Relaxed structures: IrPt

In IrPt, one Pt atom in 16 was replaced by Ag or Au. All runs used one cell of 32 atoms, in which the atoms and the lattice relaxed.

Ag substituting for Pt in IrPt (R-3m), 1 in 16, relaxed in r2SCAN (VASP):
{"group": "R-3m", "cell": {"a": 11.057, "c": 13.447}, "sites": [["Ag", "3a", 0, 0, 0], ["Ir", "3b", 0, 0, 0.5], ["Ir", "9d", 0, 0.5, 0.5], ["Ir", "18g", 0, 0.2502, 0.5], ["Ir", "18h", 0.0842, 0.1684, 0.1698], ["Pt", "9e", 0, 0.5, 0], ["Pt", "18f", 0, 0.2494, 0], ["Pt", "18h", 0.0837, 0.1674, 0.6661]]}

Ag substituting for Pt in IrPt (R-3m), 1 in 16, relaxed in PBEsol (VASP):
{"group": "R-3m", "cell": {"a": 10.989, "c": 13.372}, "sites": [["Ag", "3a", 0, 0, 0], ["Ir", "3b", 0, 0, 0.5], ["Ir", "9d", 0, 0.5, 0.5], ["Ir", "18g", 0, 0.2502, 0.5], ["Ir", "18h", 0.084, 0.1681, 0.1694], ["Pt", "9e", 0, 0.5, 0], ["Pt", "18f", 0, 0.2496, 0], ["Pt", "18h", 0.0836, 0.1673, 0.6661]]}

Au substituting for Pt in IrPt (R-3m), 1 in 16, relaxed in r2SCAN (VASP):
{"group": "R-3m", "cell": {"a": 11.066, "c": 13.442}, "sites": [["Au", "3a", 0, 0, 0], ["Ir", "3b", 0, 0, 0.5], ["Ir", "9d", 0, 0.5, 0.5], ["Ir", "18g", 0, 0.2499, 0.5], ["Ir", "18h", 0.0843, 0.1685, 0.1693], ["Pt", "9e", 0, 0.5, 0], ["Pt", "18f", 0, 0.2507, 0], ["Pt", "18h", 0.0835, 0.1669, 0.6662]]}

Au substituting for Pt in IrPt (R-3m), 1 in 16, relaxed in PBEsol (VASP):
{"group": "R-3m", "cell": {"a": 10.998, "c": 13.37}, "sites": [["Au", "3a", 0, 0, 0], ["Ir", "3b", 0, 0, 0.5], ["Ir", "9d", 0, 0.5, 0.5], ["Ir", "18g", 0, 0.2499, 0.5], ["Ir", "18h", 0.0841, 0.1683, 0.169], ["Pt", "9e", 0, 0.5, 0], ["Pt", "18f", 0, 0.2508, 0], ["Pt", "18h", 0.0834, 0.1668, 0.6662]]}
